Relaxed structures from a DFT study of interstitial Mn in Si3N4 (P63/m)

They can include metastable forms and reference structures, such as a clean host or a free molecule. Learned potentials proposed many of the starting structures, and made any amorphous part.

A periodic cell (MnN48Si36, charge -5, atomic moments summing to 2 μB), relaxed in r2SCAN:
85
Lattice="3.8028 -6.5866 5.8122 -7.6055 0 5.8122 -3.8028 -6.5866 -5.8122" pbc="T T T"
N -2.792 -8.795 -2.164
N -7.16 -6.582 -2.157
N -2.481 -4.644 -2.155
Si -5.901 -7.849 -2.142
Mn -4.203 -6.228 -2.076
Si -6.111 -5.494 -0.974
N -0.999 -10.96 -0.76
Si -3.642 -9.249 -0.693
N -1.39 -6.765 -0.714
Si -1.623 -5.033 -0.715
N -1.383 -1.976 -0.719
N -5.261 -8.737 -0.629
N -9.192 -6.78 -0.633
N -4.916 -4.134 -0.545
N 0.042 -8.687 0.64
Si -0.211 -10.397 0.688
N -2.818 -8.671 0.715
Si -1.38 -7.722 0.733
N -6.235 -6.39 0.735
N -7.641 -8.774 0.773
Si -6.028 -8.095 0.752
Si -9.027 -7.735 0.751
N -2.445 -4.618 0.758
Si -4.023 -3.827 0.807
N -3.8 -2.114 0.809
Si -2.2 -1.472 0.766
N -1.197 -10.571 1.991
Si -6.242 -5.433 2.141
N -1.422 -2.113 2.141
Si -5.349 -11.646 2.197
N -3.788 -10.975 2.168
Si -3.563 -9.298 2.183
N -5.172 -8.549 2.214
N -9.03 -6.783 2.206
N -1.397 -6.788 2.191
Si 1.4 -5.432 2.221
Si -1.593 -5.061 2.201
Si -9.239 -5.044 2.203
N -7.627 -4.376 2.215
N -4.82 -4.436 2.233
N 0.012 -4.415 2.212
Si 0.167 -2.686 2.185
Si -7.36 -2.646 2.243
Si -2.227 -12.041 2.464
N -6.215 -11.17 3.648
Si -0.483 -10.563 3.614
Si -7.792 -10.483 3.625
N -7.61 -8.759 3.631
N -0.019 -8.779 3.644
Si -6.001 -8.089 3.647
Si -9.014 -7.729 3.65
N -2.806 -8.721 3.653
Si 1.56 -8.125 3.657
Si -1.38 -7.744 3.653
N -6.211 -6.365 3.651
N 1.435 -6.38 3.664
N -2.43 -4.694 3.659
Si -4.002 -3.934 3.668
N -3.734 -2.302 3.678
N -6.525 -2.155 3.659
Si -4.849 -0.987 3.656
Si -5.372 -11.645 5.116
N -3.804 -10.982 5.125
Si -3.566 -9.309 5.111
N -5.147 -8.523 5.098
N -1.419 -6.783 5.1
Si -6.242 -5.417 5.101
Si -1.573 -5.05 5.117
N -4.817 -4.451 5.121
N -7.617 -4.374 5.122
N 0.028 -4.396 5.098
Si -7.372 -2.638 5.067
Si 1.419 -5.428 5.156
Si -5.975 -8.074 6.544
Si -4.006 -3.901 6.544
N -6.243 -11.14 6.558
N -2.813 -8.743 6.566
Si -1.416 -7.719 6.567
N -6.173 -6.354 6.567
N 1.465 -6.353 6.573
N -2.434 -4.607 6.557
N -6.588 -2.219 6.567
N -5.176 -8.54 8.013
N -1.589 -6.774 7.958
N -4.808 -4.411 8

A periodic cell (MnN96Si72, charge +1, atomic moments summing to 3.8 μB), relaxed in r2SCAN:
169
Lattice="0 13.1731 0 11.4083 6.5866 0 -3.8028 6.5866 -11.6244" pbc="T T T"
N -2.432 8.549 -10.892
N 1.015 10.999 -10.906
N 3.8 10.974 -10.896
Si -2.212 11.656 -10.901
Si 5.388 11.65 -10.883
Si 2.421 12.014 -10.9
N -2.39 13.38 -10.904
N 5.217 13.378 -10.895
N 1.374 15.139 -10.906
Si -0.208 15.848 -10.9
Si 7.397 15.854 -10.882
N -2.786 17.587 -10.892
N 0.003 17.565 -10.9
N 4.822 17.582 -10.898
N 7.605 17.567 -10.898
Si 1.595 18.244 -10.896
Si -1.379 18.6 -10.885
Si 6.222 18.606 -10.896
N 1.406 19.968 -10.899
N 5.178 21.729 -10.897
Si 3.592 22.43 -10.896
Si 0.208 10.499 -9.453
N -1.377 11.203 -9.45
N 2.394 12.965 -9.45
Si -2.42 14.33 -9.451
Si 2.212 14.69 -9.453
N -1.41 6.379 -9.439
Si -1.59 8.103 -9.436
N -0.001 8.783 -9.448
N 2.784 8.762 -9.445
N 6.229 11.204 -9.436
Si 5.185 14.33 -9.438
N 6.589 15.35 -9.436
N -1.018 15.351 -9.45
N 3.803 15.368 -9.449
Si 4.013 17.086 -9.444
N 2.428 17.79 -9.445
N 6.197 19.554 -9.445
Si 1.382 20.916 -9.444
Si 6.013 21.278 -9.444
N 7.606 21.955 -9.447
Si 7.812 23.671 -9.437
Si -1.383 5.43 -7.986
N -2.426 8.557 -7.986
Si 3.593 9.261 -7.993
N 1.017 10.997 -8
N 3.802 10.979 -7.987
Si -2.212 11.657 -8
Si 5.394 11.656 -7.984
Si 2.42 12.016 -7.998
N -2.393 13.381 -7.998
N 5.211 13.381 -7.987
N 1.377 15.142 -8.001
Si -0.207 15.848 -8
Si 7.398 15.847 -7.984
N 0 17.564 -7.99
N 4.821 17.585 -7.992
N 7.607 17.564 -7.989
Si 1.592 18.242 -7.993
Si 6.224 18.604 -7.993
N 1.409 19.966 -7.992
N 5.177 21.729 -7.991
N 8.623 24.169 -7.987
Si 0.209 10.492 -6.554
Si 2.218 14.696 -6.554
Si 8.984 20.919 -6.551
N -1.413 6.38 -6.533
Si 1.384 7.74 -6.541
Si -1.591 8.104 -6.536
N 0.001 8.779 -6.538
N 2.783 8.764 -6.539
Si 7.813 10.498 -6.537
N -1.371 11.211 -6.545
N 6.231 11.207 -6.531
N 2.388 12.968 -6.542
Si 5.185 14.332 -6.537
N -1.017 15.346 -6.545
N 6.59 15.347 -6.531
N 3.805 15.372 -6.541
Si 4.013 17.089 -6.541
N 2.427 17.79 -6.54
N 6.199 19.552 -6.538
Si 6.011 21.276 -6.54
N 7.603 21.955 -6.536
N -0.004 4.39 -5.079
Si 1.591 5.065 -5.089
Si -1.385 5.432 -5.083
N 1.412 6.789 -5.086
N 5.171 8.554 -5.087
Si 3.59 9.262 -5.089
N 1.025 10.986 -5.099
N 3.805 10.981 -5.078
N 8.627 10.989 -5.082
Si 5.396 11.661 -5.083
Si 2.424 12.009 -5.103
N 5.2 13.383 -5.081
N 1.381 15.156 -5.103
N 8.987 15.151 -5.08
Si 7.397 15.844 -5.081
Si -0.205 15.853 -5.104
N 4.822 17.585 -5.084
N 7.611 17.562 -5.078
Si 9.192 18.242 -5.104
Si 6.225 18.603 -5.088
N 9.014 19.971 -5.088
Si 0.229 10.468 -3.653
N 2.422 4.606 -3.633
N 6.211 6.382 -3.634
Si 1.387 7.734 -3.635
Si 6 8.102 -3.636
N 0.001 8.772 -3.629
N 2.778 8.771 -3.633
N 7.588 8.796 -3.632
Si 7.811 10.514 -3.632
N 6.233 11.215 -3.631
N 2.336 12.958 -3.625
N 9.993 12.968 -3.631
Si 5.184 14.33 -3.63
Si 2.206 14.706 -3.65
Si 9.812 14.687 -3.63
N -0.994 15.299 -3.632
N 6.586 15.347 -3.629
N 3.795 15.367 -3.628
Si 4.013 17.087 -3.635
N 10.073 17.842 -3.638
Si 8.942 20.934 -3.649
Mn 0 13.173 -2.909
Si -0.229 2.706 -2.159
N -0.001 4.401 -2.183
Si 1.596 5.073 -2.182
Si 6.224 5.429 -2.182
N 1.415 6.792 -2.181
N 5.175 8.545 -2.182
Si 3.597 9.246 -2.18
N 0.994 11.047 -2.18
N 3.821 10.964 -2.18
N 8.63 10.989 -2.179
Si 5.408 11.658 -2.176
Si 2.466 11.999 -2.163
Si 10.021 12.026 -2.177
N 5.197 13.379 -2.179
N 1.335 15.091 -2.174
N 8.986 15.154 -2.179
Si 7.395 15.846 -2.178
N 4.822 17.586 -2.184
N 7.613 17.566 -2.184
Si 9.202 18.228 -2.163
N 9.072 19.976 -2.187
Si 4.011 3.916 -0.731
N 2.421 4.609 -0.732
N 6.208 6.377 -0.731
Si 1.385 7.742 -0.729
Si 8.984 7.751 -0.71
Si 6.012 8.099 -0.729
N 0.004 8.783 -0.733
N 2.781 8.771 -0.73
N 7.603 8.779 -0.735
N 10.383 8.774 -0.713
Si 0.205 10.494 -0.708
Si 7.817 10.498 -0.723
N 6.237 11.206 -0.726
N 2.394 12.962 -0.724
N 9.996 12.97 -0.726
Si 5.183 14.33 -0.724
Si 2.216 14.691 -0.709
Si 9.817 14.695 -0.723
N 6.586 15.348 -0.728
N 3.797 15.371 -0.735
N 10.028 17.777 -0.709

A periodic cell (MnN96Si72, charge -1, atomic moments summing to 2.1 μB), relaxed in r2SCAN:
169
Lattice="0 13.1731 0 11.4083 6.5866 0 -3.8028 6.5866 -11.6244" pbc="T T T"
N 1.029 11.011 -10.893
N 3.81 10.981 -10.909
Si -2.203 11.66 -10.896
Si 5.398 11.666 -10.9
Si 2.431 12.025 -10.906
N -2.391 13.386 -10.894
N 5.218 13.387 -10.903
N 1.372 15.142 -10.926
Si -0.214 15.848 -10.895
Si 7.418 15.843 -10.908
N -2.789 17.589 -10.893
N -0.002 17.564 -10.893
N 4.817 17.596 -10.913
N 7.616 17.566 -10.897
Si 1.589 18.238 -10.9
Si -1.382 18.605 -10.886
Si 6.232 18.6 -10.909
N 1.426 19.962 -10.897
N 5.187 21.728 -10.902
Si 3.607 22.437 -10.902
N -2.4 8.565 -10.846
N 2.791 8.766 -9.455
N 2.407 12.972 -9.457
Si 5.202 14.337 -9.453
Si 2.222 14.698 -9.485
N 3.816 15.371 -9.481
Si 4.022 17.089 -9.459
N 2.434 17.788 -9.454
N 6.208 19.557 -9.456
N -1.399 6.375 -9.428
Si -1.576 8.101 -9.411
N 0.013 8.785 -9.425
Si 0.215 10.503 -9.446
N -1.365 11.215 -9.441
N 6.229 11.2 -9.45
Si -2.413 14.336 -9.44
N -1.009 15.35 -9.438
N 6.607 15.352 -9.443
Si 1.391 20.916 -9.446
Si 6.02 21.279 -9.448
N 7.609 21.959 -9.443
Si 7.816 23.674 -9.439
Si -1.373 5.419 -7.976
N -2.413 8.551 -7.968
Si 3.587 9.264 -7.997
N 1.017 11.002 -7.992
N 3.8 10.98 -8.002
Si -2.205 11.669 -7.992
Si 5.392 11.655 -7.999
Si 2.419 12.022 -8.002
N -2.401 13.387 -7.99
N 5.235 13.377 -8.005
N 1.403 15.155 -8.048
Si -0.192 15.835 -7.969
Si 7.416 15.849 -7.993
N 0.01 17.559 -7.988
N 4.834 17.601 -8.013
N 7.617 17.567 -7.99
Si 1.601 18.238 -7.996
Si 6.237 18.611 -8.002
N 1.414 19.964 -7.999
N 5.172 21.729 -7.999
N 8.617 24.178 -7.985
N 2.759 8.779 -6.552
N 2.393 12.988 -6.565
Si 5.23 14.331 -6.555
Si 2.297 14.726 -6.627
N 3.887 15.382 -6.629
Si 4.03 17.099 -6.557
N 2.455 17.816 -6.555
N -1.397 6.362 -6.521
Si 1.378 7.728 -6.538
Si -1.585 8.085 -6.52
N 0 8.776 -6.532
Si 0.206 10.493 -6.543
Si 7.802 10.506 -6.533
N -1.371 11.219 -6.536
N 6.207 11.2 -6.539
N -0.987 15.318 -6.531
N 6.629 15.341 -6.536
N 6.194 19.557 -6.545
Si 9.001 20.935 -6.535
Si 6.004 21.283 -6.54
N 7.597 21.961 -6.535
N 1.588 15.347 -5.25
N -0.004 4.33 -5.064
Si 1.575 5.021 -5.093
Si -1.366 5.38 -5.075
N 1.407 6.771 -5.089
N 5.114 8.552 -5.11
Si 3.549 9.295 -5.096
N 1.013 10.986 -5.091
N 3.767 11.017 -5.082
N 8.585 11.022 -5.085
Si 5.372 11.668 -5.088
Si 2.377 12.062 -5.096
N 5.202 13.394 -5.091
N 8.99 15.137 -5.073
Si 7.411 15.846 -5.081
N 4.83 17.586 -5.096
N 7.61 17.564 -5.082
Si 9.193 18.257 -5.089
Si 6.226 18.604 -5.095
N 8.957 19.973 -5.083
Si -0.139 15.708 -4.992
Si 2.143 14.863 -3.651
N 2.441 4.628 -3.633
N 6.17 6.38 -3.641
Si 1.375 7.721 -3.636
Si 5.91 8.099 -3.643
N -0.003 8.772 -3.631
N 2.754 8.782 -3.638
N 7.46 8.797 -3.638
N 10.065 8.919 -3.609
Si 0.21 10.485 -3.633
Si 7.784 10.498 -3.638
N 6.197 11.218 -3.635
N 10.005 12.948 -3.634
N 2.214 13.031 -3.641
Mn 0.051 13.887 -3.564
Si 5.175 14.348 -3.636
Si 9.822 14.665 -3.629
N 6.597 15.344 -3.634
N 3.817 15.391 -3.631
Si 4.022 17.097 -3.636
N 10.046 17.821 -3.633
Si 8.825 20.941 -3.633
Si -0.179 2.605 -2.249
N -0.004 4.362 -2.187
Si 1.583 5.042 -2.178
Si 6.225 5.432 -2.186
N 1.41 6.782 -2.176
N 5.114 8.552 -2.177
Si 3.548 9.294 -2.179
N 1.01 10.993 -2.175
N 3.765 11.017 -2.194
N 8.584 11.028 -2.189
Si 5.371 11.668 -2.183
Si 10.03 11.987 -2.187
Si 2.378 12.065 -2.18
N 5.199 13.393 -2.182
N 8.988 15.139 -2.183
Si 7.407 15.844 -2.187
N 4.83 17.587 -2.177
N 7.607 17.563 -2.188
Si 9.19 18.251 -2.177
N 8.975 19.969 -2.182
N 1.525 15.281 -2.046
Si 6.008 8.112 -0.752
Si 4.024 3.923 -0.721
N 2.446 4.637 -0.718
N 6.199 6.385 -0.738
Si 1.375 7.738 -0.728
Si 9.002 7.764 -0.732
N -0.005 8.782 -0.725
N 2.758 8.784 -0.721
N 7.601 8.791 -0.75
N 10.412 8.754 -0.721
Si 0.206 10.496 -0.721
Si 7.805 10.51 -0.74
N 6.21 11.2 -0.735
N 2.393 12.979 -0.704
N 10.008 12.958 -0.737
Si 5.214 14.331 -0.721
Si 2.276 14.713 -0.654
Si 9.819 14.678 -0.732
N 6.618 15.341 -0.731
N 3.864 15.381 -0.664
N 10.034 17.801 -0.73

A periodic cell (MnN96Si72, charge -3, atomic moments summing to 3.5 μB), relaxed in r2SCAN:
169
Lattice="0 13.1731 0 11.4083 6.5866 0 -3.8028 6.5866 -11.6244" pbc="T T T"
N -2.431 8.588 -10.883
N 1.015 11.015 -10.894
Si -2.214 11.652 -10.902
Si 5.416 11.667 -10.89
Si 2.426 12.018 -10.892
N -2.427 13.374 -10.886
N 5.237 13.392 -10.88
N 1.364 15.126 -10.893
Si -0.219 15.848 -10.905
Si 7.396 15.852 -10.896
N -2.791 17.535 -10.873
N -0.033 17.562 -10.873
N 4.82 17.572 -10.887
N 7.596 17.573 -10.902
Si 1.56 18.261 -10.897
Si -1.423 18.603 -10.888
Si 6.209 18.602 -10.895
N 1.383 19.967 -10.926
N 5.19 21.747 -10.877
Si 3.602 22.472 -10.87
N 3.826 11.014 -10.848
Si 0.21 10.493 -9.454
Si 1.381 20.908 -9.505
N -1.45 6.379 -9.423
Si -1.593 8.107 -9.449
N -0.005 8.783 -9.439
N 2.784 8.772 -9.429
N -1.375 11.213 -9.445
N 6.234 11.212 -9.427
N 2.387 12.972 -9.439
Si -2.425 14.326 -9.438
Si 5.182 14.335 -9.417
Si 2.202 14.694 -9.442
N -1.018 15.336 -9.439
N 3.795 15.37 -9.44
N 6.58 15.36 -9.445
Si 3.99 17.09 -9.44
N 2.41 17.788 -9.433
N 6.179 19.552 -9.444
Si 6.008 21.277 -9.433
N 7.599 21.943 -9.417
Si 7.806 23.659 -9.433
Si -1.4 5.428 -7.985
N -2.431 8.565 -7.993
Si 3.581 9.265 -7.98
N 1.015 10.989 -7.998
N 3.796 10.983 -7.984
Si -2.212 11.657 -7.992
Si 5.386 11.67 -7.977
Si 2.412 12.019 -7.99
N -2.395 13.382 -7.981
N 5.216 13.395 -7.957
N 1.373 15.152 -7.99
Si -0.211 15.853 -7.991
Si 7.392 15.851 -7.998
N -0.011 17.57 -7.98
N 4.809 17.59 -7.991
N 7.604 17.571 -8.011
Si 1.583 18.255 -7.992
Si 6.215 18.602 -7.992
N 1.406 19.975 -8.007
N 5.17 21.732 -7.984
N 8.614 24.156 -7.977
Si 1.377 7.737 -6.552
N -0.011 8.767 -6.555
N 2.361 12.972 -6.553
N 6.588 15.376 -6.555
N -1.434 6.376 -6.533
Si -1.602 8.102 -6.542
N 2.779 8.757 -6.531
Si 0.207 10.479 -6.545
Si 7.789 10.505 -6.525
N -1.364 11.21 -6.548
N 6.209 11.201 -6.537
Si 2.214 14.7 -6.531
N -1.022 15.359 -6.539
N 3.808 15.369 -6.538
Si 4.007 17.085 -6.53
N 2.419 17.796 -6.539
N 6.196 19.56 -6.55
Si 8.985 20.926 -6.53
Si 6.001 21.28 -6.531
N 7.596 21.956 -6.526
Si 5.202 14.324 -6.449
N -0.012 4.399 -5.08
Si 1.588 5.066 -5.08
Si -1.399 5.428 -5.08
N 1.38 6.788 -5.096
N 5.157 8.531 -5.085
Si 3.58 9.27 -5.069
N 1.01 10.946 -5.105
N 3.766 10.988 -5.099
N 8.611 10.994 -5.077
Si 5.369 11.671 -5.063
Si 2.371 12.02 -5.091
N 1.378 15.18 -5.097
N 8.979 15.157 -5.098
Si -0.204 15.853 -5.084
Si 7.401 15.906 -5.117
N 4.811 17.621 -5.096
N 7.639 17.618 -5.147
Si 9.227 18.259 -5.085
Si 6.229 18.61 -5.091
N 9.05 19.982 -5.081
N 5.263 13.391 -5.007
N 6.153 11.039 -3.686
N 2.197 12.966 -3.705
N 3.805 15.371 -3.656
N 6.551 15.55 -3.725
N -1.012 2.187 -3.63
N 2.434 4.633 -3.633
N 6.214 6.378 -3.642
Si 1.359 7.735 -3.636
Si 6.013 8.102 -3.63
N 2.783 8.704 -3.636
N -0.014 8.785 -3.627
N 7.615 8.76 -3.627
Si 0.254 10.517 -3.595
Si 7.762 10.485 -3.639
N 9.984 12.971 -3.632
Si 2.237 14.685 -3.639
Si 9.8 14.707 -3.637
Si 4.026 17.051 -3.635
N 10.05 17.794 -3.63
Si 9.005 20.918 -3.62
Si 5.268 14.302 -3.326
Si -0.19 2.669 -2.177
N -0.011 4.396 -2.175
N 4.816 4.431 -2.177
Si 1.594 5.063 -2.18
Si 6.228 5.433 -2.18
N 1.376 6.785 -2.178
N 5.167 8.466 -2.174
Si 3.593 9.204 -2.174
N 3.845 10.847 -2.163
N 1.09 10.999 -2.177
N 8.59 10.996 -2.176
Si 5.411 11.798 -2.199
Si 10.009 12.011 -2.184
Si 2.693 12.15 -2.185
N 4.238 13.136 -2.215
N 8.933 15.12 -2.181
N 1.384 15.159 -2.178
Si 7.299 15.868 -2.201
N 7.619 17.592 -2.179
Si 9.208 18.239 -2.175
N 9.045 19.969 -2.171
Mn 7.222 13.315 -1.687
Si 5.199 14.258 -1.007
Si 0.256 10.52 -0.758
Si 4.021 3.877 -0.728
N 2.433 4.632 -0.724
N 6.214 6.373 -0.715
Si 1.361 7.734 -0.723
Si 9.002 7.741 -0.718
Si 6.013 8.092 -0.723
N 2.786 8.696 -0.711
N -0.009 8.787 -0.727
N 7.612 8.76 -0.72
N 10.392 8.773 -0.724
Si 7.779 10.479 -0.706
N 6.2 11.12 -0.667
N 2.223 12.964 -0.656
N 9.954 12.974 -0.726
Si 2.224 14.682 -0.717
Si 9.806 14.721 -0.722
N 3.794 15.368 -0.701
N 6.609 15.455 -0.661
N 10.049 17.792 -0.72

A periodic cell (MnN96Si72, charge -2, atomic moments summing to 3 μB), relaxed in r2SCAN:
169
Lattice="0 13.1731 0 11.4083 6.5866 0 -3.8028 6.5866 -11.6244" pbc="T T T"
N -2.431 8.595 -10.878
N 1.015 11.003 -10.893
N 3.812 10.997 -10.882
Si -2.215 11.648 -10.9
Si 5.404 11.661 -10.901
Si 2.419 12.019 -10.898
N -2.418 13.37 -10.895
N 5.227 13.387 -10.89
N 1.353 15.129 -10.89
Si -0.231 15.844 -10.902
Si 7.392 15.859 -10.885
N -2.8 17.536 -10.871
N -0.05 17.56 -10.867
N 4.803 17.582 -10.897
N 7.591 17.577 -10.897
Si 1.553 18.214 -10.894
Si -1.438 18.602 -10.878
Si 6.202 18.603 -10.897
N 1.387 19.94 -10.919
N 5.173 21.736 -10.892
Si 3.583 22.452 -10.91
N 2.774 8.76 -9.46
Si 0.204 10.488 -9.451
Si 1.372 20.9 -9.492
N -1.454 6.378 -9.417
Si -1.603 8.105 -9.439
N -0.01 8.774 -9.445
N -1.381 11.204 -9.442
N 6.22 11.201 -9.44
N 2.383 12.969 -9.446
Si -2.434 14.319 -9.443
Si 5.176 14.33 -9.43
Si 2.196 14.692 -9.445
N -1.032 15.335 -9.439
N 3.791 15.366 -9.446
N 6.576 15.355 -9.435
Si 3.988 17.086 -9.444
N 2.403 17.776 -9.43
N 6.174 19.548 -9.443
Si 5.996 21.272 -9.441
N 7.587 21.936 -9.428
Si 7.795 23.652 -9.436
Si -1.407 5.425 -7.979
N -2.441 8.561 -7.984
Si 3.571 9.256 -8.001
N 1.008 10.984 -7.996
N 3.786 10.975 -7.999
Si -2.22 11.649 -7.989
Si 5.377 11.658 -7.992
Si 2.403 12.015 -7.999
N -2.404 13.374 -7.986
N 5.207 13.385 -7.975
N 1.362 15.149 -7.994
Si -0.223 15.847 -7.993
Si 7.381 15.846 -7.978
N -0.02 17.564 -7.977
N 4.805 17.581 -7.992
N 7.594 17.564 -7.994
Si 1.575 18.243 -7.989
Si 6.208 18.598 -7.991
N 1.396 19.965 -8.009
N 5.158 21.724 -7.993
N 8.606 24.154 -7.982
Si 1.368 7.732 -6.552
N -0.019 8.763 -6.551
N 6.205 11.19 -6.551
N 2.354 12.967 -6.559
N -1.441 6.375 -6.528
Si -1.61 8.1 -6.537
N 2.769 8.749 -6.548
Si 0.197 10.476 -6.544
Si 7.788 10.496 -6.532
N -1.379 11.199 -6.54
Si 5.177 14.318 -6.49
Si 2.201 14.694 -6.54
N -1.029 15.352 -6.536
N 3.794 15.365 -6.542
N 6.579 15.352 -6.524
Si 4.002 17.081 -6.534
N 2.417 17.792 -6.538
N 6.189 19.554 -6.546
Si 8.98 20.915 -6.535
Si 5.996 21.277 -6.54
N 7.593 21.948 -6.532
N -0.015 4.402 -5.078
Si 1.586 5.064 -5.081
Si -1.405 5.429 -5.078
N 1.383 6.786 -5.093
N 5.154 8.541 -5.097
Si 3.569 9.258 -5.086
N 1.005 10.953 -5.108
N 3.754 10.975 -5.111
N 8.605 10.993 -5.081
Si 5.356 11.629 -5.086
Si 2.367 12.018 -5.1
N 5.196 13.356 -5.063
N 1.374 15.184 -5.101
N 8.978 15.153 -5.085
Si -0.213 15.858 -5.086
Si 7.389 15.867 -5.071
N 4.818 17.591 -5.092
N 7.616 17.585 -5.105
Si 9.209 18.246 -5.08
Si 6.222 18.605 -5.09
N 9.03 19.971 -5.081
N 6.155 11.06 -3.687
N 2.207 12.969 -3.709
N -1.014 2.191 -3.63
N 2.431 4.616 -3.633
N 6.195 6.388 -3.649
Si 1.368 7.736 -3.635
Si 6.004 8.115 -3.638
N 2.782 8.717 -3.641
N -0.004 8.789 -3.626
N 7.61 8.766 -3.63
Si 0.255 10.518 -3.602
Si 7.761 10.488 -3.641
N 9.97 12.974 -3.625
Si 2.213 14.687 -3.647
Si 9.818 14.712 -3.635
N 3.812 15.357 -3.649
N 6.59 15.448 -3.621
Si 4.024 17.054 -3.634
N 10.053 17.798 -3.629
Si 9 20.926 -3.631
Si 5.155 14.18 -3.463
Si -0.194 2.67 -2.174
N -0.011 4.393 -2.175
Si 1.593 5.059 -2.178
Si 6.206 5.469 -2.181
N 1.385 6.781 -2.181
N 5.164 8.489 -2.181
Si 3.592 9.23 -2.181
N 3.837 10.884 -2.177
N 1.085 11.012 -2.177
N 8.568 11.031 -2.177
Si 5.426 11.803 -2.179
Si 10.012 12.011 -2.177
Si 2.649 12.152 -2.177
N 4.226 13.181 -2.181
Mn 7.036 13.581 -2.173
N 8.957 15.147 -2.176
N 1.387 15.158 -2.176
Si 7.387 15.992 -2.179
N 4.825 17.593 -2.18
N 7.634 17.669 -2.181
Si 9.241 18.284 -2.178
N 9.06 19.996 -2.174
Si 5.152 14.176 -0.894
Si 0.254 10.518 -0.754
Si 4.025 3.879 -0.726
N 2.433 4.615 -0.724
N 6.194 6.389 -0.715
Si 1.368 7.736 -0.728
Si 8.999 7.753 -0.717
Si 6.004 8.115 -0.724
N 2.782 8.716 -0.721
N -0.003 8.788 -0.73
N 7.61 8.768 -0.725
N 10.394 8.778 -0.717
Si 7.762 10.489 -0.713
N 6.156 11.062 -0.669
N 9.971 12.973 -0.727
Si 2.213 14.686 -0.707
Si 9.818 14.711 -0.718
N 3.812 15.356 -0.711
N 6.593 15.441 -0.738
N 10.052 17.799 -0.727
N 2.208 12.968 -0.644
